Computed properties of Sn3GeSe8 (P2/m)

Sn3GeSe8 was built from Sn3GeSe8 (P-3m1; itself made from SnSe2 by substitution) by rearranging the Ge and Sn atoms into a pattern of space group P2/m.

How was it computed?
Structure relaxed by rev-vdW-DF2 in the program VASP. Also run on that structure: the hybrid PBE0@PBE (GPAW) and r2SCAN+rVV10 (VASP).

Computing times, on virtual CPUs of a shared server
Method | k-points | One run
rev-vdW-DF2 (VASP) | 5×8×3 | not given
r2SCAN+rVV10 (VASP) | 5×8×3 | not given
PBE0@PBE (GPAW) | 3×5×2 | 3.7 min on 4 CPUs
One run is the wall time to compute the 12-atom cell from scratch, at fixed geometry with those k-points, plus any analysis of its bands, orbitals and charges, which differs between methods.

The PBE0@PBE k-mesh misses a band edge, which was reached by a step of 0.10 eV along the rev-vdW-DF2 bands. In r2SCAN+rVV10, the valence edge lies off the points of symmetry and was only roughly located, which at times puts the hole mass 10% or more off.

Where are the atoms?
The crystal is monoclinic (P2/m). Its primitive cell in POSCAR format:
Sn3GeSe8
1.0
5.7184 -3.3015 -0.0087
1.9067 3.3026 0
-0.0134 0.0077 12.1085
Ge Sn Se
1 3 8
Direct
0 0 0
0 0 0.5
0.5 0.5 0
0.5 0.5 0.5
0.1665 0.5 0.3672
0.1541 0.5 0.874
0.8459 0.5 0.126
0.8335 0.5 0.6328
0.6655 0 0.3655
0.6803 0 0.8714
0.3197 0 0.1286
0.3345 0 0.6345

Sn has 6 Se at 2.72 to 2.74 Å; Ge has 6 Se at 2.62 to 2.65 Å.

What does the calculation predict?
Property | Method and value
Band gap (eV) | rev-vdW-DF2 gives 0.08, PBE0@PBE gives 1.25, r2SCAN+rVV10 gives 0.33
Formation energy (eV/atom) | rev-vdW-DF2 gives −0.274
Volume per atom (Å³) | rev-vdW-DF2 gives 25.41
Harmonic-mean hole mass (m_e) | r2SCAN+rVV10 gives 0.63